Relaxed structures: Ni5Au

In Ni5Au, a fraction x of the Au atoms was replaced by Hg. Every composition used one cell of 12 atoms with 2 of these sites, and the atoms and the lattice relaxed.

Ni5Au (Cmmm), spin-polarized, relaxed in PBEsol:
{"group": "Cmmm", "cell": {"a": 3.59, "b": 10.719, "c": 3.591}, "sites": [["Au", "2c", 0, 0.5, 0.5], ["Ni", "2a", 0, 0, 0], ["Ni", "4i", 0, 0.326, 0], ["Ni", "4j", 0, 0.1737, 0.5]]}

Ni10HgAu (C2/m), spin-polarized, relaxed in r2SCAN (doubtful):
{"group": "C2/m", "cell": {"a": 7.253, "b": 7.254, "c": 5.732, "beta": 108.46}, "sites": [["Au", "2b", 0, 0.5, 0], ["Hg", "2a", 0, 0, 0], ["Ni", "4e", 0.25, 0.25, 0], ["Ni", "4i", 0.1615, 0.5, 0.6536], ["Ni", "4i", 0.1622, 0, 0.6439], ["Ni", "8j", 0.0881, 0.2521, 0.3495]]}

Ni5Hg (Cmmm), spin-polarized, relaxed in PBEsol (doubtful):
{"group": "Cmmm", "cell": {"a": 3.632, "b": 10.791, "c": 3.623}, "sites": [["Hg", "2c", 0, 0.5, 0.5], ["Ni", "2a", 0, 0, 0], ["Ni", "4i", 0, 0.3236, 0], ["Ni", "4j", 0, 0.1751, 0.5]]}

Ni5Hg (started in Cmmm), spin-polarized, relaxed in r2SCAN (doubtful):
{"group": "P2/m", "cell": {"a": 3.648, "b": 3.633, "c": 5.748, "beta": 108.43}, "sites": [["Hg", "1e", 0.5, 0.5, 0], ["Ni", "1a", 0, 0, 0], ["Ni", "2m", 0.3232, 0, 0.6469], ["Ni", "2n", 0.1757, 0.5, 0.3516]]}
